Relaxed structures: InN

In InN, one In atom in 16 was replaced by Ru or Re. All runs used one cell of 32 atoms, in which the atoms and the lattice relaxed.

Ru substituting for In in InN (F-43m), 1 in 16, relaxed in r2SCAN (our DFT code):
{"group": "I-43m", "cell": {"a": 9.973}, "sites": [["In", "6b", 0, 0, 0.5], ["In", "24g", 0.0012, 0.249, 0.249], ["N", "8c", 0.1136, 0.1136, 0.8864], ["N", "24g", 0.1246, 0.3738, 0.6262], ["Ru", "2a", 0, 0, 0]]}

Ru substituting for In in InN (F-43m), 1 in 16, relaxed in PBEsol (our DFT code):
{"group": "I-43m", "cell": {"a": 9.947}, "sites": [["In", "6b", 0, 0, 0.5], ["In", "24g", 0.001, 0.249, 0.249], ["N", "8c", 0.1127, 0.1127, 0.8873], ["N", "24g", 0.1248, 0.3739, 0.6261], ["Ru", "2a", 0, 0, 0]]}

Ru substituting for In in InN (F-43m), 1 in 16, relaxed in vdW-DF3-opt1 (Quantum ESPRESSO):
{"group": "I-43m", "cell": {"a": 9.965}, "sites": [["In", "6b", 0, 0, 0.5], ["In", "24g", 0.001, 0.249, 0.249], ["N", "8c", 0.113, 0.113, 0.887], ["N", "24g", 0.1248, 0.3739, 0.6261], ["Ru", "2a", 0, 0, 0]]}

Ru substituting for In in InN (F-43m), 1 in 16, relaxed in r2SCAN+rVV10 (our DFT code):
{"group": "I-43m", "cell": {"a": 9.945}, "sites": [["In", "6b", 0, 0, 0.5], ["In", "24g", 0.001, 0.2489, 0.2489], ["N", "8c", 0.1137, 0.1137, 0.8863], ["N", "24g", 0.1247, 0.3738, 0.6262], ["Ru", "2a", 0, 0, 0]]}

Re substituting for In in InN (F-43m), 1 in 16, spin-polarized, relaxed in r2SCAN (our DFT code):
{"group": "I-43m", "cell": {"a": 10.008}, "sites": [["In", "6b", 0, 0, 0.5], ["In", "24g", 0.0017, 0.2505, 0.2505], ["N", "8c", 0.1111, 0.1111, 0.8889], ["N", "24g", 0.1253, 0.3742, 0.6258], ["Re", "2a", 0, 0, 0]]}

Re substituting for In in InN (F-43m), 1 in 16, spin-polarized, relaxed in PBEsol (our DFT code):
{"group": "I-43m", "cell": {"a": 9.981}, "sites": [["In", "6b", 0, 0, 0.5], ["In", "24g", 0.0012, 0.2505, 0.2505], ["N", "8c", 0.1104, 0.1104, 0.8896], ["N", "24g", 0.1255, 0.3744, 0.6256], ["Re", "2a", 0, 0, 0]]}

Re substituting for In in InN (F-43m), 1 in 16, spin-polarized, relaxed in r2SCAN+rVV10 (our DFT code):
{"group": "I-43m", "cell": {"a": 9.978}, "sites": [["In", "6b", 0, 0, 0.5], ["In", "24g", 0.0014, 0.2505, 0.2505], ["N", "8c", 0.1113, 0.1113, 0.8887], ["N", "24g", 0.1255, 0.3743, 0.6257], ["Re", "2a", 0, 0, 0]]}
